Relaxed structures: NbMo3Se6Te2

Hydrostatic pressure was applied to NbMo3Se6Te2. The atoms and the lattice relaxed at each pressure.

NbMo3Se6Te2 (P3m1), at 2 GPa, relaxed in r2SCAN+D3(BJ) (VASP):
{"group": "P3m1", "cell": {"a": 3.37, "c": 25.74}, "sites": [["Mo", "1a", 0, 0, 0.3748], ["Mo", "1c", "2/3", "1/3", 0.1321], ["Mo", "1c", "2/3", "1/3", 0.6152], ["Nb", "1a", 0, 0, 0.8706], ["Se", "1a", 0, 0, 0.0688], ["Se", "1a", 0, 0, 0.1954], ["Se", "1a", 0, 0, 0.5528], ["Se", "1c", "2/3", "1/3", 0.3115], ["Se", "1c", "2/3", "1/3", 0.438], ["Se", "1c", "2/3", "1/3", 0.8063], ["Te", "1a", 0, 0, 0.6878], ["Te", "1c", "2/3", "1/3", 0.9466]]}

NbMo3Se6Te2 (P3m1), at 2 GPa, relaxed in rev-vdW-DF2 (VASP):
{"group": "P3m1", "cell": {"a": 3.365, "c": 25.76}, "sites": [["Mo", "1a", 0, 0, 0.3748], ["Mo", "1c", "2/3", "1/3", 0.1321], ["Mo", "1c", "2/3", "1/3", 0.6153], ["Nb", "1a", 0, 0, 0.8704], ["Se", "1a", 0, 0, 0.068], ["Se", "1a", 0, 0, 0.1962], ["Se", "1a", 0, 0, 0.5521], ["Se", "1c", "2/3", "1/3", 0.3108], ["Se", "1c", "2/3", "1/3", 0.4388], ["Se", "1c", "2/3", "1/3", 0.8052], ["Te", "1a", 0, 0, 0.6888], ["Te", "1c", "2/3", "1/3", 0.9475]]}

NbMo3Se6Te2 (P3m1), at 4 GPa, relaxed in r2SCAN+D3(BJ) (VASP):
{"group": "P3m1", "cell": {"a": 3.347, "c": 25.322}, "sites": [["Mo", "1a", 0, 0, 0.3747], ["Mo", "1c", "2/3", "1/3", 0.1322], ["Mo", "1c", "2/3", "1/3", 0.6149], ["Nb", "1a", 0, 0, 0.8708], ["Se", "1a", 0, 0, 0.0678], ["Se", "1a", 0, 0, 0.1966], ["Se", "1a", 0, 0, 0.5515], ["Se", "1c", "2/3", "1/3", 0.3103], ["Se", "1c", "2/3", "1/3", 0.439], ["Se", "1c", "2/3", "1/3", 0.8053], ["Te", "1a", 0, 0, 0.6889], ["Te", "1c", "2/3", "1/3", 0.9481]]}

NbMo3Se6Te2 (P3m1), at 4 GPa, relaxed in rev-vdW-DF2 (VASP):
{"group": "P3m1", "cell": {"a": 3.34, "c": 25.36}, "sites": [["Mo", "1a", 0, 0, 0.3747], ["Mo", "1c", "2/3", "1/3", 0.1323], ["Mo", "1c", "2/3", "1/3", 0.6149], ["Nb", "1a", 0, 0, 0.8706], ["Se", "1a", 0, 0, 0.067], ["Se", "1a", 0, 0, 0.1975], ["Se", "1a", 0, 0, 0.5507], ["Se", "1c", "2/3", "1/3", 0.3095], ["Se", "1c", "2/3", "1/3", 0.4397], ["Se", "1c", "2/3", "1/3", 0.8041], ["Te", "1a", 0, 0, 0.6897], ["Te", "1c", "2/3", "1/3", 0.9492]]}

NbMo3Se6Te2 (P3m1), at 6 GPa, relaxed in r2SCAN+D3(BJ) (VASP):
{"group": "P3m1", "cell": {"a": 3.325, "c": 25.015}, "sites": [["Mo", "1a", 0, 0, 0.3746], ["Mo", "1c", "2/3", "1/3", 0.1323], ["Mo", "1c", "2/3", "1/3", 0.6147], ["Nb", "1a", 0, 0, 0.8709], ["Se", "1a", 0, 0, 0.067], ["Se", "1a", 0, 0, 0.1975], ["Se", "1a", 0, 0, 0.5504], ["Se", "1c", "2/3", "1/3", 0.3093], ["Se", "1c", "2/3", "1/3", 0.4398], ["Se", "1c", "2/3", "1/3", 0.8044], ["Te", "1a", 0, 0, 0.6897], ["Te", "1c", "2/3", "1/3", 0.9492]]}

NbMo3Se6Te2 (P3m1), at 6 GPa, relaxed in rev-vdW-DF2 (VASP):
{"group": "P3m1", "cell": {"a": 3.316, "c": 25.072}, "sites": [["Mo", "1a", 0, 0, 0.3745], ["Mo", "1c", "2/3", "1/3", 0.1325], ["Mo", "1c", "2/3", "1/3", 0.6147], ["Nb", "1a", 0, 0, 0.8707], ["Se", "1a", 0, 0, 0.0663], ["Se", "1a", 0, 0, 0.1984], ["Se", "1a", 0, 0, 0.5496], ["Se", "1c", "2/3", "1/3", 0.3085], ["Se", "1c", "2/3", "1/3", 0.4405], ["Se", "1c", "2/3", "1/3", 0.8032], ["Te", "1a", 0, 0, 0.6906], ["Te", "1c", "2/3", "1/3", 0.9504]]}
